Monoclinic IrPdIn from first principles

This crystal was built from PtPdIn (C2/m) by replacing Pt by Ir.

We optimised the atoms and lattice with plane-wave r2SCAN, keeping the symmetry. For comparison we relaxed it with the hybrid HSE06.

Computing times, on virtual CPUs of a shared Intel Xeon server
Method | k-points | One run
r2SCAN | 11×11×8 | 3.3 min on 1 CPU
HSE06 | 9×9×7 | 87 s on 8 CPUs
One run is the wall time to compute the 6-atom cell from scratch, at fixed geometry with those k-points, plus any analysis of its bands, orbitals and charges, which differs between methods.

The plasma energy is the unscreened one, from the bands' slopes on the Fermi surface, which was sampled on a fine grid of its own, and not on the k-mesh. It is not the plasmon's energy, which is shifted by transitions between bands. Among metals that have been measured, Drude fits to optical data mostly come within 10% of such values for simple and noble metals. They are up to about 40% lower for transition metals and their compounds, and lower still for strongly correlated ones. The mean over directions is a root mean square. Spin-orbit coupling can matter with Ir: in tests on metals with 5d elements, it lowered the plasma energy by 5% typically and 17% at most. The resistivity is only the part that phonons cause in a perfect, ordered crystal, by the Boltzmann equation with harmonic phonons and no thermal expansion. In tests, half of 74 compounds measured 1.1 to 2 times r2SCAN's value, or 1.2 to 2.1 times PBEsol's, in part from their defects. A quarter measured more, carbides often several times as much, and a few about a third less than was computed. Spin-orbit coupling is left out, and can matter with Ir: in tests with Ta, W, Re, Ir and Pt, leaving it out put the resistivity 4 to 36% low. The mean over directions is the inverse of the mean conductivity, and is near a polycrystal's value. HSE06 tends to make a metal's bands too wide and its moments too large, so a GGA is often nearer to measurement.

The crystal is monoclinic (C2/m). Its primitive cell in POSCAR format:
IrPdIn
1.0
4.3027 -2.0446 -0.3865
4.3027 2.0446 -0.3865
-0.8218 0 5.5927
Pd In Ir
2 2 2
Direct
0.3305 0.3305 0.1744
0.6695 0.6695 0.8256
0.3438 0.3438 0.6902
0.6562 0.6562 0.3098
0 0 0
0 0 0.5

Formation energy (eV/atom): r2SCAN gives −0.154, HSE06 gives −0.227
Volume per atom (Å³): r2SCAN gives 16.18, HSE06 gives 16.09
Resistivity from phonons at 300 K (mean over directions), in μΩ cm: r2SCAN gives 39.7
Drude plasma energy (mean over directions), in eV: r2SCAN gives 3.29

It has no band gap in r2SCAN, and the states at the Fermi level are mainly Ir d and Pd d. It has none in HSE06 either.

At 0 K, r2SCAN finds no imaginary vibration in a supercell of 192 atoms.